MgInSc2Ni (Cmcm)

This crystal was built from Mg2Sc2Co (I4/mmm) by replacing Co by Ni, then replacing 50% of the Mg by In in an ordered pattern.

How was it computed?
Structure relaxed by r2SCAN in our DFT code. Relaxed separately: the hybrid HSE06 (our DFT code), PBEsol (our DFT code) and the machine-learned potential MACE-MPA-0.

Computing times, on virtual CPUs of a shared AMD EPYC server
Method | k-points | One run
r2SCAN (our DFT code) | 6×7×6 | 76 s on 1 CPU
r2SCAN (VASP) | 6×7×6 | not given
PBEsol (our DFT code) | 6×7×6 | 47 s on 1 CPU
r2SCAN+rVV10 (our DFT code) | 6×7×6 | 50 s on 1 CPU
TM (VASP) | 6×7×6 | not given
HSE12s (our DFT code) | 6×7×6 | 80 s on 8 CPUs
HSE06 (our DFT code) | 6×7×6 | 74 s on 8 CPUs
MACE-MPA-0 | n/a | under 1 s on 1 CPU
One run is the wall time to compute the 10-atom cell from scratch, at fixed geometry with those k-points, plus any analysis of its bands, orbitals and charges, which differs between methods.

The properties listed below are for a state with no moment on Ni. HSE06 tends to make a metal's bands too wide and its moments too large, so a GGA is often nearer to measurement. The density of states is a broadened average over interpolated bands, and can be 20% or more from the value at the Fermi level itself.

Where are the atoms?
Orthorhombic, Cmcm (No. 63), with a = 4.518 Å, b = 19.405 Å, c = 4.499 Å
In 4c (0, 0.0571, 3/4)
Mg 4c (0, 0.5539, 1/4)
Sc 4c (0, 0.1723, 1/4), 4c (0, 0.3293, 1/4)
Ni 4c (0, 0.7395, 1/4)

What does the calculation predict?
Property | Method and value
Formation energy (eV/atom) | r2SCAN gives −0.379, HSE06 gives −0.383, PBEsol gives −0.364, MACE-MPA-0 gives −0.339
Volume per atom (Å³) | r2SCAN gives 19.72, HSE06 gives 19.83, PBEsol gives 19.26, MACE-MPA-0 gives 20.06
Bulk modulus (GPa) | MACE-MPA-0 gives 61
Density of states within 0.4 eV of E_F (states/eV per atom) | r2SCAN gives 0.49, HSE06 gives 0.34, PBEsol gives 0.60

It has no band gap in r2SCAN. It has none in HSE12s or HSE06 either.

What is known of its stability?
At 0 K, r2SCAN finds no imaginary vibration at the zone centre, though HSE06 finds it unstable against strain.